Computed properties of Sr4SnSe5 (R-3m)

Sr4SnSe5 was modelled from Pb4SnTe5 (R-3m) by replacing Pb by Sr, then replacing Te by Se.

Method
Our DFT code relaxed the cell in HSE06, with our DFT code's soft PAW datasets, plane waves to 420 eV, Gaussian smearing of 0.02 eV, and energies, forces and stresses corrected to twice the k-points along each axis by r2SCAN's change. A copy was also relaxed with r2SCAN (our DFT code) and the machine-learned potential PET-MAD-S 1.6.

Computing times, on virtual CPUs of a shared AMD EPYC server
Method | k-points | One run
HSE06 (our DFT code) | 4×4×4 | 40 s on 4 CPUs
r2SCAN (our DFT code) | 6×6×6 | 75 s on 1 CPU
OFR2 (VASP) | 6×6×6 | not given
MS2 (VASP) | 6×6×6 | not given
PBEsol0 (our DFT code) | 4×4×4 | 44 s on 4 CPUs
PET-MAD-S 1.6 | n/a | under 1 s on 1 CPU
One run is the wall time to compute the 10-atom cell from scratch, at fixed geometry with those k-points, plus any analysis of its bands, orbitals and charges, which differs between methods. Semilocal runs correct the energies, forces and stresses of HSE06 (our DFT code) and PBEsol0 (our DFT code) for a coarse k-mesh, and a single run's time leaves them out.

The HSE06 k-mesh is coarse, which can put its gap about 0.05 eV off.

Structure
The crystal is trigonal (R-3m). Its primitive cell in extended XYZ format, in Å:
10
Lattice="-2.2037 3.8169 0 -4.4074 0 0 2.2037 -1.2723 17.9972" pbc="T T T"
Sn 0 0 0
Se -2.204 1.272 8.999
Se 0 0 5.361
Se -4.407 2.545 12.636
Se 0 0 16.268
Se -4.407 2.545 1.73
Sr 0 0 10.817
Sr -4.407 2.545 7.18
Sr -2.204 1.272 3.543
Sr -2.204 1.272 14.454

Properties
Property | HSE06 | r2SCAN | PET-MAD-S 1.6
Band gap (eV) | 2.11 | 1.84 | n/a
Formation energy (eV/atom) | −1.869 | −1.965 | −1.979
Volume per atom (Å³) | 30.28 | 30.33 | 30.30
Bulk modulus (GPa) | n/a | n/a | 46
Harmonic-mean electron mass (m_e) | n/a | 0.329 | n/a
Harmonic-mean hole mass (m_e) | n/a | 2.50 | n/a

Local-orbital LDA in the program SIESTA disagrees on the harmonic-mean hole mass, giving 0.54 m_e. The hybrid PBEsol0 in our DFT code disagrees on the band gap, giving 2.69 eV.

Stability
At 0 K, HSE06 finds no imaginary vibration at the zone centre.